Crystal record: MnFePt2Ni2 (P2)

The starting structure is that of NiPt (P4/mmm), with 1/3 of the Ni replaced by Fe and 1/3 of the Pt replaced by Mn in one ordered arrangement.

How was it computed?
We optimised the atoms and lattice with plane-wave PBEsol in VASP, keeping the symmetry. We then ran r2SCAN (VASP) and TM (VASP) on the result.

Computing times, on virtual CPUs of a shared Intel Xeon server
Method | k-points | One run
PBEsol (VASP) | 8×7×7 | not given
r2SCAN (VASP) | 8×7×7 | not given
TM (VASP) | 8×7×7 | not given
PBEsol+DMFT (w2dynamics) | 14×8×6 | 19 min on 8 CPUs
One run is the wall time to compute the 12-atom cell from scratch, at fixed geometry with those k-points, plus any analysis of its bands, orbitals and charges, which differs between methods. DMFT's k-points and times are for primitive cells, which can have fewer atoms, and one run covers its bands and all the iterations of its loop.

The formation energy's elemental references include antiferromagnetic fcc Mn. TM is Tao and Mo's meta-GGA, which comes from an expansion of the density matrix. The density of states is a broadened average over interpolated bands, and can be 20% or more from the value at the Fermi level itself. Bulk MnFePt2Ni2 was computed with one antiparallel order, which can lower its symmetry. At its relaxed geometry under PBEsol, the parallel order ends about 70 meV per magnetic atom higher, and no other order was tried.

Where are the atoms?
The crystal is monoclinic, P2 (No. 3), with a = 4.417 Å, b = 2.660 Å, c = 6.343 Å, β = 92.6°. Its sites are Mn 1c (1/2, 0.975, 0); Fe 1a (0, 0.517, 0); Ni 2e (0.676, 0.499, 0.322); Pt 2e (0.179, 0.005, 0.326).

What does the calculation predict?
Property | Method and value
Formation energy (eV/atom) | PBEsol gives −0.088
Volume per atom (Å³) | PBEsol gives 12.41
Density of states within 0.4 eV of E_F (states/eV per atom) | PBEsol gives 1.32, r2SCAN gives 0.97, TM gives 1.18

It has no band gap in PBEsol, and the states at the Fermi level are mainly Ni d, Fe d and Pt d. Dynamical mean-field theory (PBEsol+DMFT in w2dynamics; U = 6.6 eV and J = 0.82 eV on Fe d; U = 6 eV and J = 0.76 eV on Mn d; U = 8.5 eV and J = 0.93 eV on Ni d) describes the paramagnet at 600 K. Such results depend on U and J. The paramagnet is a bad metal, in which d electrons of Mn and Fe scatter too strongly to form quasiparticles, so it has no mass enhancement. It has unscreened d moments of up to 3.4 μB.

What is known of its stability?
The machine-learned potential PET-OMat-S relaxes the crystal into a higher symmetry, or very nearly so.